Relaxed structures: In3Al3AsSb5

Biaxial strain was applied to In3Al3AsSb5 in the (001) plane. Positive strain is tensile. Indices refer to the conventional cell of the ordered crystal (Pmm2). On the tetragonal axes of the simpler crystal in which As and Sb aren't told apart, (001) is of the type {001}. The atoms and the rest of the lattice relaxed, so that the only stress is the imposed one.

In3Al3AsSb5 (Pmm2), -1% biaxial strain in the (001) plane, relaxed in r2SCAN:
{"group": "Pmm2", "cell": {"a": 4.39, "b": 4.407, "c": 19.023}, "sites": [["Al", "1a", 0, 0, 0.3311], ["Al", "1a", 0, 0, 0.6728], ["Al", "1a", 0, 0, 0.9906], ["As", "1c", 0.5, 0, 0.9233], ["In", "1d", 0.5, 0.5, 0.1604], ["In", "1d", 0.5, 0.5, 0.502], ["In", "1d", 0.5, 0.5, 0.8435], ["Sb", "1b", 0, 0.5, 0.0694], ["Sb", "1b", 0, 0.5, 0.4106], ["Sb", "1b", 0, 0.5, 0.7521], ["Sb", "1c", 0.5, 0, 0.2513], ["Sb", "1c", 0.5, 0, 0.5928]]}

In3Al3AsSb5 (Pmm2), -1% biaxial strain in the (001) plane, relaxed in PBEsol:
{"group": "Pmm2", "cell": {"a": 4.379, "b": 4.392, "c": 18.91}, "sites": [["Al", "1a", 0, 0, 0.3311], ["Al", "1a", 0, 0, 0.6728], ["Al", "1a", 0, 0, 0.9905], ["As", "1c", 0.5, 0, 0.9233], ["In", "1d", 0.5, 0.5, 0.1604], ["In", "1d", 0.5, 0.5, 0.5019], ["In", "1d", 0.5, 0.5, 0.8436], ["Sb", "1b", 0, 0.5, 0.0696], ["Sb", "1b", 0, 0.5, 0.4108], ["Sb", "1b", 0, 0.5, 0.7523], ["Sb", "1c", 0.5, 0, 0.2511], ["Sb", "1c", 0.5, 0, 0.5927]]}

In3Al3AsSb5 (Pmm2), +1% biaxial strain in the (001) plane, relaxed in r2SCAN:
{"group": "Pmm2", "cell": {"a": 4.479, "b": 4.496, "c": 18.638}, "sites": [["Al", "1a", 0, 0, 0.331], ["Al", "1a", 0, 0, 0.673], ["Al", "1a", 0, 0, 0.9904], ["As", "1c", 0.5, 0, 0.9236], ["In", "1d", 0.5, 0.5, 0.1601], ["In", "1d", 0.5, 0.5, 0.502], ["In", "1d", 0.5, 0.5, 0.8438], ["Sb", "1b", 0, 0.5, 0.069], ["Sb", "1b", 0, 0.5, 0.4105], ["Sb", "1b", 0, 0.5, 0.7523], ["Sb", "1c", 0.5, 0, 0.2511], ["Sb", "1c", 0.5, 0, 0.593]]}

In3Al3AsSb5 (Pmm2), +1% biaxial strain in the (001) plane, relaxed in PBEsol:
{"group": "Pmm2", "cell": {"a": 4.467, "b": 4.481, "c": 18.503}, "sites": [["Al", "1a", 0, 0, 0.3309], ["Al", "1a", 0, 0, 0.673], ["Al", "1a", 0, 0, 0.9903], ["As", "1c", 0.5, 0, 0.9237], ["In", "1d", 0.5, 0.5, 0.16], ["In", "1d", 0.5, 0.5, 0.502], ["In", "1d", 0.5, 0.5, 0.844], ["Sb", "1b", 0, 0.5, 0.069], ["Sb", "1b", 0, 0.5, 0.4106], ["Sb", "1b", 0, 0.5, 0.7526], ["Sb", "1c", 0.5, 0, 0.2509], ["Sb", "1c", 0.5, 0, 0.5929]]}

In3Al3AsSb5 (Pmm2), +2% biaxial strain in the (001) plane, relaxed in r2SCAN:
{"group": "Pmm2", "cell": {"a": 4.523, "b": 4.54, "c": 18.44}, "sites": [["Al", "1a", 0, 0, 0.3309], ["Al", "1a", 0, 0, 0.6731], ["Al", "1a", 0, 0, 0.9903], ["As", "1c", 0.5, 0, 0.9238], ["In", "1d", 0.5, 0.5, 0.1599], ["In", "1d", 0.5, 0.5, 0.502], ["In", "1d", 0.5, 0.5, 0.844], ["Sb", "1b", 0, 0.5, 0.0687], ["Sb", "1b", 0, 0.5, 0.4104], ["Sb", "1b", 0, 0.5, 0.7525], ["Sb", "1c", 0.5, 0, 0.2511], ["Sb", "1c", 0.5, 0, 0.5932]]}

In3Al3AsSb5 (Pmm2), +2% biaxial strain in the (001) plane, relaxed in PBEsol:
{"group": "Pmm2", "cell": {"a": 4.511, "b": 4.525, "c": 18.293}, "sites": [["Al", "1a", 0, 0, 0.3309], ["Al", "1a", 0, 0, 0.6732], ["Al", "1a", 0, 0, 0.9902], ["As", "1c", 0.5, 0, 0.9239], ["In", "1d", 0.5, 0.5, 0.1598], ["In", "1d", 0.5, 0.5, 0.502], ["In", "1d", 0.5, 0.5, 0.8442], ["Sb", "1b", 0, 0.5, 0.0687], ["Sb", "1b", 0, 0.5, 0.4105], ["Sb", "1b", 0, 0.5, 0.7527], ["Sb", "1c", 0.5, 0, 0.2509], ["Sb", "1c", 0.5, 0, 0.5931]]}

In3Al3AsSb5 (Pmm2), +2% biaxial strain in the (001) plane, other dimensions held, relaxed in r2SCAN:
{"group": "Pmm2", "cell": {"a": 4.523, "b": 4.54, "c": 18.831}, "sites": [["Al", "1a", 0, 0, 0.3311], ["Al", "1a", 0, 0, 0.6729], ["Al", "1a", 0, 0, 0.9906], ["As", "1c", 0.5, 0, 0.9234], ["In", "1d", 0.5, 0.5, 0.1602], ["In", "1d", 0.5, 0.5, 0.502], ["In", "1d", 0.5, 0.5, 0.8436], ["Sb", "1b", 0, 0.5, 0.0692], ["Sb", "1b", 0, 0.5, 0.4106], ["Sb", "1b", 0, 0.5, 0.7523], ["Sb", "1c", 0.5, 0, 0.2511], ["Sb", "1c", 0.5, 0, 0.5929]]}

In3Al3AsSb5 (Pmm2), +2% biaxial strain in the (001) plane, other dimensions held, relaxed in PBEsol:
{"group": "Pmm2", "cell": {"a": 4.511, "b": 4.525, "c": 18.711}, "sites": [["Al", "1a", 0, 0, 0.331], ["Al", "1a", 0, 0, 0.6729], ["Al", "1a", 0, 0, 0.9905], ["As", "1c", 0.5, 0, 0.9234], ["In", "1d", 0.5, 0.5, 0.1601], ["In", "1d", 0.5, 0.5, 0.502], ["In", "1d", 0.5, 0.5, 0.8437], ["Sb", "1b", 0, 0.5, 0.0693], ["Sb", "1b", 0, 0.5, 0.4107], ["Sb", "1b", 0, 0.5, 0.7525], ["Sb", "1c", 0.5, 0, 0.2509], ["Sb", "1c", 0.5, 0, 0.5928]]}
